Relaxed structures: Ca2CoTeO6

One point defect at a time was put into Ca2CoTeO6: O vacancy (site 1 of 3); O vacancy (site 3 of 3); Ca-on-Co antisite. The perfect cell has 40 atoms. Its lattice was held, and the atoms relaxed.

Ca2CoTeO6 (P21/c), spin-polarized, relaxed in r2SCAN+rVV10:
{"group": "P2_1/c", "cell": {"a": 5.411, "b": 5.585, "c": 9.364, "beta": 124.86}, "sites": [["Ca", "4e", 0.2347, 0.0552, 0.7491], ["Co", "2a", 0, 0, 0], ["O", "4e", 0.1657, 0.1917, 0.4544], ["O", "4e", 0.2618, 0.7146, 0.4485], ["O", "4e", 0.3538, 0.0307, 0.2583], ["Te", "2d", 0.5, 0, 0.5]]}

A neutral O vacancy (site 1 of 3) in Ca2CoTeO6 (P21/c), 40-atom cell, spin-polarized, relaxed in HSE06:
39
Lattice="5.448 -5.6059 -0.0062 -5.448 -5.6059 0.0062 5.4114 0 -7.7066" pbc="T T T"
Te 2.7 -8.422 -7.696
Co -0.019 -5.613 -7.691
Co 5.351 -5.442 -7.666
O 4.289 -9.438 -7.354
O 4.131 -3.798 -7.384
O 3.724 -6.825 -7.341
O 9.222 -6.757 -7.304
O 2.184 -8.592 -5.857
O 5.962 -5.829 -5.781
Ca 2.743 -5.26 -5.843
O 2.163 -2.986 -5.786
Ca 5.296 -2.473 -5.846
Ca 5.333 -8.167 -5.675
Ca 8.267 -5.312 -5.746
O 0.516 -5.821 -5.62
O 3.874 -6.647 -4.273
O 4.468 -4.016 -4.287
O 4.415 -9.672 -4.216
O 3.906 -1.095 -4.154
Te 5.447 -5.616 -3.918
Co 2.695 -2.811 -3.858
Co 2.704 -8.401 -3.849
Te 0.004 -5.629 -3.787
O 1.566 -10.186 -3.559
O 0.968 -1.608 -3.499
O 1.525 -4.528 -3.437
O 1.027 -7.177 -3.303
O 4.962 -5.438 -2.072
Ca 0.036 -8.79 -1.971
Ca 2.746 -5.862 -1.989
O 3.249 -8.209 -1.927
Ca -2.812 -5.911 -1.917
O -0.526 -5.437 -1.94
Ca 0.016 -3.07 -1.922
O 3.232 -2.675 -1.847
O -3.793 -4.466 -0.401
O 1.731 -4.444 -0.363
O 1.173 -1.781 -0.357
Te 2.592 -8.314 -0.034

A neutral O vacancy (site 1 of 3) in Ca2CoTeO6 (P21/c), 40-atom cell, spin-polarized, relaxed in PBEsol:
39
Lattice="5.4035 -5.6011 0.0111 -5.4035 -5.6011 -0.0111 5.3426 0 -7.6597" pbc="T T T"
Te 2.653 -8.409 -7.657
Co -0.05 -5.608 -7.661
Co 5.312 -5.486 -7.633
O 4.283 -9.445 -7.316
O 3.7 -6.784 -7.292
O 9.149 -6.713 -7.261
O 4.114 -3.806 -7.342
O 2.135 -8.593 -5.769
O 5.91 -5.839 -5.792
Ca 2.724 -5.248 -5.808
Ca 5.231 -2.468 -5.809
O 0.496 -5.813 -5.659
Ca 8.185 -5.293 -5.705
O 2.124 -2.978 -5.703
Ca 5.247 -8.14 -5.634
O 4.33 -9.621 -4.186
O 3.781 -6.657 -4.239
O 4.386 -3.974 -4.242
O 3.805 -1.102 -4.148
Te 5.393 -5.609 -3.879
Co 2.668 -8.395 -3.828
Te -0.013 -5.624 -3.785
Co 2.654 -2.806 -3.835
O 1.588 -10.155 -3.52
O 0.982 -1.64 -3.461
O 1.543 -4.507 -3.426
O 1.037 -7.208 -3.306
Ca 0.037 -8.79 -1.959
O 3.206 -8.201 -1.952
Ca 2.706 -5.859 -1.983
O 4.91 -5.427 -1.992
Ca -2.81 -5.92 -1.918
O -0.542 -5.424 -1.894
Ca 0.017 -3.092 -1.901
O 3.208 -2.66 -1.887
O -3.791 -4.495 -0.394
O 1.682 -4.48 -0.358
O 1.118 -1.751 -0.353
Te 2.573 -8.31 -0.02

A neutral O vacancy (site 1 of 3) in Ca2CoTeO6 (P21/c), 40-atom cell, spin-polarized, relaxed in r2SCAN:
39
Lattice="5.4324 -5.6045 0.0041 -5.4324 -5.6045 -0.0041 5.3813 0 -7.7125" pbc="T T T"
Te 2.677 -8.416 -7.705
Co -0.036 -5.614 -7.706
Co 5.335 -5.459 -7.677
O 4.269 -9.456 -7.365
O 4.123 -3.795 -7.405
O 3.718 -6.816 -7.345
O 9.173 -6.738 -7.318
Ca 2.733 -5.264 -5.857
Ca 5.262 -2.464 -5.861
O 2.163 -8.585 -5.849
O 5.938 -5.825 -5.799
O 2.15 -2.985 -5.775
Ca 5.297 -8.16 -5.675
O 0.501 -5.81 -5.652
Ca 8.232 -5.307 -5.741
O 3.838 -6.65 -4.271
O 4.436 -4.001 -4.286
O 4.383 -9.654 -4.205
O 3.862 -1.095 -4.157
Co 2.684 -8.394 -3.851
Te 5.425 -5.612 -3.914
Co 2.684 -2.816 -3.86
Te -0.003 -5.631 -3.8
O 1.575 -10.178 -3.562
O 0.97 -1.619 -3.501
O 1.532 -4.525 -3.446
O 1.028 -7.194 -3.325
Ca 0.045 -8.795 -1.955
Ca 2.732 -5.853 -1.978
O 4.946 -5.438 -2.05
O 3.227 -8.208 -1.939
Ca -2.809 -5.911 -1.929
O -0.523 -5.446 -1.929
Ca 0.016 -3.079 -1.922
O 3.221 -2.678 -1.858
O -3.787 -4.477 -0.399
O 1.701 -4.447 -0.361
O 1.161 -1.757 -0.352
Te 2.578 -8.311 -0.026

A neutral O vacancy (site 1 of 3) in Ca2CoTeO6 (P21/c), 40-atom cell, spin-polarized, relaxed in r2SCAN+rVV10:
39
Lattice="5.4109 -5.5846 0.0047 -5.4109 -5.5846 -0.0047 5.3591 0 -7.6788" pbc="T T T"
Te 2.664 -8.386 -7.671
Co -0.037 -5.594 -7.674
Co 5.317 -5.452 -7.642
O 4.109 -3.782 -7.374
O 4.254 -9.424 -7.331
O 3.705 -6.789 -7.312
O 9.131 -6.711 -7.291
O 2.149 -8.553 -5.819
O 5.917 -5.805 -5.773
Ca 2.726 -5.235 -5.829
Ca 5.238 -2.453 -5.835
Ca 5.274 -8.128 -5.65
Ca 8.2 -5.286 -5.718
O 2.139 -2.965 -5.747
O 0.499 -5.782 -5.638
O 3.815 -6.623 -4.251
O 4.422 -3.98 -4.265
O 4.363 -9.617 -4.185
O 3.847 -1.095 -4.143
Te 5.402 -5.592 -3.893
Co 2.673 -8.364 -3.837
Te -0.002 -5.611 -3.787
Co 2.672 -2.802 -3.842
O 1.575 -10.143 -3.545
O 0.96 -1.619 -3.483
O 1.527 -4.505 -3.432
O 1.026 -7.174 -3.32
Ca 2.718 -5.835 -1.964
O 4.925 -5.417 -2.033
Ca 0.05 -8.758 -1.943
O 3.213 -8.181 -1.932
Ca -2.798 -5.896 -1.926
O -0.52 -5.437 -1.919
Ca 0.015 -3.076 -1.908
O 3.21 -2.674 -1.855
O -3.767 -4.464 -0.397
O 1.694 -4.435 -0.358
O 1.153 -1.749 -0.353
Te 2.561 -8.279 -0.028

A neutral O vacancy (site 3 of 3) in Ca2CoTeO6 (P21/c), 40-atom cell, spin-polarized, relaxed in HSE06:
39
Lattice="5.448 -5.6059 -0.0062 -5.448 -5.6059 0.0062 5.4114 0 -7.7066" pbc="T T T"
Co -0.028 -5.604 -7.678
Co 5.4 -5.622 -7.699
Te 8.131 -2.811 -7.697
O 4.225 -9.477 -7.331
O 3.682 -6.853 -7.253
O 9.234 -6.77 -7.324
O 4.316 -3.945 -7.347
O 2.283 -2.935 -5.956
O 2.091 -8.653 -5.884
Ca 5.446 -8.141 -5.849
Ca 8.192 -5.386 -5.829
Ca 2.801 -5.265 -5.817
Ca 5.268 -2.489 -5.838
O 0.531 -5.774 -5.648
O 5.915 -5.831 -5.65
O 4.398 -4.037 -4.26
O 4.396 -9.598 -4.243
O 3.893 -1.074 -4.22
O 3.829 -6.696 -4.107
Co 2.658 -8.425 -4.003
Co 2.727 -2.791 -3.868
Te -0.021 -5.593 -3.839
Te 5.415 -5.611 -3.829
O 1.525 -10.108 -3.453
O 1.513 -4.482 -3.469
O 1.043 -7.159 -3.371
O 1.017 -1.569 -3.415
O -0.571 -5.386 -2.02
O 4.897 -5.429 -2.004
Ca 0.047 -8.71 -1.868
Ca -2.843 -5.925 -1.894
Ca 2.617 -5.845 -1.923
Ca 0.152 -3.137 -1.896
O 3.233 -2.618 -1.836
O -3.791 -4.445 -0.359
O 1.712 -4.382 -0.435
O 1.173 -1.747 -0.358
O 1.112 -7.286 -0.329
Te 2.779 -8.409 -0.145

A neutral O vacancy (site 3 of 3) in Ca2CoTeO6 (P21/c), 40-atom cell, spin-polarized, relaxed in PBEsol:
39
Lattice="5.4035 -5.6011 0.0111 -5.4035 -5.6011 -0.0111 5.3426 0 -7.6597" pbc="T T T"
Te 2.637 -8.405 -7.652
Co -0.052 -5.594 -7.657
Co 5.341 -5.614 -7.655
O 4.218 -9.48 -7.277
O 9.163 -6.734 -7.264
O 4.292 -3.968 -7.289
O 3.661 -6.803 -7.229
O 2.228 -2.942 -5.885
O 2.054 -8.637 -5.803
Ca 5.358 -8.119 -5.78
Ca 2.757 -5.258 -5.766
Ca 8.13 -5.341 -5.772
Ca 5.205 -2.483 -5.792
O 0.495 -5.781 -5.686
O 5.872 -5.811 -5.675
O 4.317 -9.545 -4.192
O 4.32 -3.989 -4.228
O 3.793 -1.09 -4.192
O 3.748 -6.704 -4.106
Co 2.609 -8.419 -3.937
Te -0.037 -5.591 -3.824
Te 5.364 -5.603 -3.81
Co 2.691 -2.787 -3.849
O 1.542 -4.468 -3.46
O 1.555 -10.075 -3.421
O 1.032 -1.61 -3.425
O 1.065 -7.196 -3.349
O -0.574 -5.383 -1.956
Ca 0.041 -8.711 -1.873
Ca -2.83 -5.94 -1.905
Ca 2.582 -5.856 -1.923
O 4.85 -5.43 -1.934
Ca 0.155 -3.138 -1.916
O 3.204 -2.621 -1.87
O -3.793 -4.482 -0.373
O 1.668 -4.415 -0.422
O 1.109 -1.733 -0.367
O 1.059 -7.264 -0.341
Te 2.752 -8.408 -0.131

A neutral O vacancy (site 3 of 3) in Ca2CoTeO6 (P21/c), 40-atom cell, spin-polarized, relaxed in r2SCAN:
39
Lattice="5.4324 -5.6045 0.0041 -5.4324 -5.6045 -0.0041 5.3813 0 -7.7125" pbc="T T T"
Co -0.041 -5.602 -7.694
Co 5.372 -5.621 -7.705
Te 8.094 -2.809 -7.697
O 4.306 -3.952 -7.351
O 4.215 -9.481 -7.338
O 3.668 -6.838 -7.268
O 9.2 -6.755 -7.325
O 2.264 -2.93 -5.954
O 2.073 -8.644 -5.876
Ca 5.413 -8.132 -5.846
Ca 8.161 -5.371 -5.822
Ca 2.786 -5.259 -5.819
Ca 5.237 -2.48 -5.837
O 0.515 -5.766 -5.677
O 5.887 -5.82 -5.667
O 4.37 -4.019 -4.254
O 4.366 -9.579 -4.236
O 3.853 -1.077 -4.22
O 3.792 -6.697 -4.116
Co 2.639 -8.422 -3.998
Co 2.71 -2.791 -3.873
Te -0.029 -5.592 -3.848
Te 5.392 -5.61 -3.829
O 1.534 -10.101 -3.459
O 1.521 -4.48 -3.478
O 1.039 -7.177 -3.383
O 1.017 -1.586 -3.431
O -0.57 -5.393 -2.01
O 4.881 -5.441 -1.984
Ca 0.047 -8.717 -1.872
Ca -2.839 -5.934 -1.908
Ca 2.599 -5.854 -1.921
Ca 0.147 -3.139 -1.899
O 3.22 -2.625 -1.849
O -3.787 -4.454 -0.367
O 1.698 -4.392 -0.427
O 1.154 -1.739 -0.355
O 1.1 -7.276 -0.335
Te 2.775 -8.408 -0.143

A neutral Ca-on-Co antisite in Ca2CoTeO6 (P21/c), 40-atom cell, spin-polarized, relaxed in HSE06:
{"group": "P-1", "cell": {"a": 7.817, "b": 7.817, "c": 9.417, "alpha": 113.65, "beta": 113.65, "gamma": 91.64}, "sites": [["Ca", "1f", 0.5, 0, 0.5], ["Ca", "2i", 0.0872, 0.6409, 0.2498], ["Ca", "2i", 0.1025, 0.1589, 0.2469], ["Ca", "2i", 0.3935, 0.3467, 0.7515], ["Ca", "2i", 0.4115, 0.8529, 0.7586], ["Co", "1g", 0, 0.5, 0.5], ["Co", "2i", 0.2464, 0.2499, 0.998], ["O", "2i", 0.0153, 0.3201, 0.0528], ["O", "2i", 0.0439, 0.0892, 0.7373], ["O", "2i", 0.0736, 0.2606, 0.5458], ["O", "2i", 0.1597, 0.6923, 0.758], ["O", "2i", 0.2291, 0.007, 0.0508], ["O", "2i", 0.2435, 0.533, 0.454], ["O", "2i", 0.258, 0.98, 0.5652], ["O", "2i", 0.2646, 0.4834, 0.9383], ["O", "2i", 0.3302, 0.7882, 0.2264], ["O", "2i", 0.4199, 0.2442, 0.4495], ["O", "2i", 0.4413, 0.4133, 0.2597], ["O", "2i", 0.4919, 0.1844, 0.9589], ["Te", "1b", 0, 0, 0.5], ["Te", "1h", 0.5, 0.5, 0.5], ["Te", "2i", 0.2472, 0.7451, 0.9957]]}

A neutral Ca-on-Co antisite in Ca2CoTeO6 (P21/c), 40-atom cell, spin-polarized, relaxed in PBEsol:
{"group": "P-1", "cell": {"a": 7.783, "b": 7.783, "c": 9.339, "alpha": 113.33, "beta": 113.33, "gamma": 92.06}, "sites": [["Ca", "1f", 0.5, 0, 0.5], ["Ca", "2i", 0.0855, 0.6407, 0.2504], ["Ca", "2i", 0.1025, 0.1618, 0.2468], ["Ca", "2i", 0.3938, 0.344, 0.7522], ["Ca", "2i", 0.4123, 0.8526, 0.7593], ["Co", "1g", 0, 0.5, 0.5], ["Co", "2i", 0.2463, 0.2488, 0.9973], ["O", "2i", 0.021, 0.3237, 0.0537], ["O", "2i", 0.0448, 0.0913, 0.7428], ["O", "2i", 0.0772, 0.2652, 0.5463], ["O", "2i", 0.1559, 0.6889, 0.751], ["O", "2i", 0.2279, 0.0119, 0.0502], ["O", "2i", 0.2388, 0.5333, 0.4544], ["O", "2i", 0.261, 0.979, 0.5666], ["O", "2i", 0.2649, 0.4774, 0.9384], ["O", "2i", 0.3307, 0.7872, 0.2296], ["O", "2i", 0.4175, 0.2402, 0.4473], ["O", "2i", 0.4402, 0.4122, 0.2546], ["O", "2i", 0.4871, 0.1803, 0.9583], ["Te", "1b", 0, 0, 0.5], ["Te", "1h", 0.5, 0.5, 0.5], ["Te", "2i", 0.2466, 0.7446, 0.9956]]}

A neutral Ca-on-Co antisite in Ca2CoTeO6 (P21/c), 40-atom cell, spin-polarized, relaxed in r2SCAN+rVV10:
{"group": "P-1", "cell": {"a": 7.776, "b": 7.776, "c": 9.364, "alpha": 113.44, "beta": 113.44, "gamma": 91.81}, "sites": [["Ca", "1f", 0.5, 0, 0.5], ["Ca", "2i", 0.0855, 0.6414, 0.2497], ["Ca", "2i", 0.102, 0.1619, 0.2478], ["Ca", "2i", 0.3944, 0.3454, 0.7522], ["Ca", "2i", 0.413, 0.8526, 0.7588], ["Co", "1g", 0, 0.5, 0.5], ["Co", "2i", 0.2464, 0.2491, 0.9977], ["O", "2i", 0.0177, 0.3219, 0.0528], ["O", "2i", 0.0454, 0.0889, 0.7397], ["O", "2i", 0.0743, 0.2628, 0.5457], ["O", "2i", 0.1599, 0.6895, 0.7555], ["O", "2i", 0.2273, 0.0085, 0.05], ["O", "2i", 0.2426, 0.5359, 0.4556], ["O", "2i", 0.2594, 0.9792, 0.5655], ["O", "2i", 0.2665, 0.4818, 0.9398], ["O", "2i", 0.3299, 0.7891, 0.2281], ["O", "2i", 0.4177, 0.2428, 0.4495], ["O", "2i", 0.4392, 0.4131, 0.2575], ["O", "2i", 0.4898, 0.1829, 0.9587], ["Te", "1b", 0, 0, 0.5], ["Te", "1h", 0.5, 0.5, 0.5], ["Te", "2i", 0.247, 0.745, 0.9959]]}
